Relaxed structures: Ba4Zn2In

Films of Ba4Zn2In with (10-11) faces were cut to different thicknesses. Each has the bulk's composition, and bare surfaces. Indices refer to the conventional cell of the ordered crystal (R-3m). The in-plane lattice was held at the bulk's, and all atoms relaxed.

Ba4Zn2In (R-3m), relaxed in r2SCAN+SOC:
{"group": "R-3m", "cell": {"a": 5.854, "c": 28.546}, "sites": [["Ba", "6c", 0, 0, 0.1243], ["Ba", "6c", 0, 0, 0.3767], ["In", "3a", 0, 0, 0], ["Zn", "6c", 0, 0, 0.253]]}

The (10-11) surface of Ba4Zn2In (R-3m), 4.9 Å film, relaxed in r2SCAN:
7
Lattice="5.8539 0 0 -2.9269 9.6678 0 0 0 16.689" pbc="T T F"
Ba 2.927 8.803 6.316
Ba 0 5.248 7.322
Zn 0 1.699 8.309
In 0 8.779 8.345
Zn 2.927 6.191 8.38
Ba 2.927 2.642 9.367
Ba 2.927 8.755 10.373

The (10-11) surface of Ba4Zn2In (R-3m), 4.9 Å film, relaxed in PBEsol:
7
Lattice="5.7269 0 0 -2.8634 9.4443 0 0 0 16.689" pbc="T T F"
Ba 2.863 8.531 6.336
Ba 0 5.09 7.284
Zn 0 1.647 8.267
In 0 8.576 8.345
Zn 2.863 6.061 8.422
Ba 2.863 2.618 9.405
Ba 2.863 8.621 10.353

The (10-11) surface of Ba4Zn2In (R-3m), 4.9 Å film, relaxed in r2SCAN+SOC:
7
Lattice="5.8542 0 0 -2.9271 9.6647 0 0 0 16.689" pbc="T T F"
Ba 2.927 8.812 6.315
Ba 0 5.249 7.325
Zn 0 1.697 8.321
In 0 8.776 8.345
Zn 2.927 6.191 8.368
Ba 2.927 2.639 9.364
Ba 2.927 8.74 10.374

The (10-11) surface of Ba4Zn2In (R-3m), 9.8 Å film, relaxed in r2SCAN+SOC:
14
Lattice="5.8542 0 0 -2.9271 9.6647 0 0 0 21.572" pbc="T T F"
Ba 0 7.552 6.613
Ba 0 1.313 6.978
Zn 2.927 7.846 8.328
Ba 2.927 4.411 8.914
In 2.927 0.662 8.957
Zn 0 3.228 9.589
Ba 0 6.886 10.555
Ba 0 0.113 11.017
Zn 0 3.772 11.983
In 2.927 6.337 12.615
Ba 2.927 2.589 12.658
Zn 0 8.819 13.244
Ba 0 5.686 14.594
Ba 2.927 9.112 14.959

The (10-11) surface of Ba4Zn2In (R-3m), 14.6 Å film, relaxed in r2SCAN:
21
Lattice="5.8539 0 0 -2.9269 9.6678 0 0 0 26.455" pbc="T T F"
Ba 2.927 8.309 6.314
Zn 0 1.788 7.444
Ba 0 5.365 7.478
In 0 8.857 8.159
Ba 2.927 2.654 8.851
Zn 2.927 6.261 9.213
Ba 0 0.016 10.208
Ba 0 6.961 11.28
Zn 2.927 0.782 12.006
Ba 2.927 4.407 12.513
In 2.927 7.89 13.228
Ba 0 1.706 13.942
Zn 0 5.331 14.449
Ba 0 8.819 15.175
Ba 2.927 6.097 16.247
Zn 2.927 9.52 17.242
Ba 0 3.459 17.604
In 0 6.924 18.296
Ba 2.927 0.748 18.977
Zn 2.927 4.325 19.011
Ba 2.927 7.472 20.141

The (10-11) surface of Ba4Zn2In (R-3m), 14.6 Å film, relaxed in PBEsol:
21
Lattice="5.7269 0 0 -2.8634 9.4443 0 0 0 26.455" pbc="T T F"
Ba 2.863 8.102 6.458
Zn 0 1.747 7.56
Ba 0 5.24 7.59
In 0 8.677 8.287
Ba 2.863 2.636 8.972
Zn 2.863 6.163 9.33
Ba 0 0.064 10.286
Ba 0 6.766 11.308
Zn 2.863 0.732 12.03
Ba 2.863 4.292 12.526
In 2.863 7.708 13.228
Ba 0 1.679 13.929
Zn 0 5.239 14.425
Ba 0 8.65 15.147
Ba 2.863 5.907 16.169
Zn 2.863 9.252 17.125
Ba 0 3.336 17.483
In 0 6.738 18.168
Ba 2.863 0.731 18.865
Zn 2.863 4.224 18.895
Ba 2.863 7.314 19.997

The (10-11) surface of Ba4Zn2In (R-3m), 14.6 Å film, relaxed in r2SCAN+SOC:
21
Lattice="5.8542 0 0 -2.9271 9.6647 0 0 0 26.455" pbc="T T F"
Ba 2.927 8.308 6.318
Zn 0 1.79 7.444
Ba 0 5.363 7.486
In 0 8.855 8.162
Ba 2.927 2.652 8.848
Zn 2.927 6.257 9.216
Ba 0 0.019 10.209
Ba 0 6.961 11.283
Zn 2.927 0.784 12.009
Ba 2.927 4.406 12.509
In 2.927 7.888 13.228
Ba 0 1.705 13.946
Zn 0 5.327 14.446
Ba 0 8.815 15.172
Ba 2.927 6.092 16.246
Zn 2.927 9.518 17.239
Ba 0 3.459 17.607
In 0 6.921 18.293
Ba 2.927 0.747 18.97
Zn 2.927 4.321 19.011
Ba 2.927 7.467 20.137
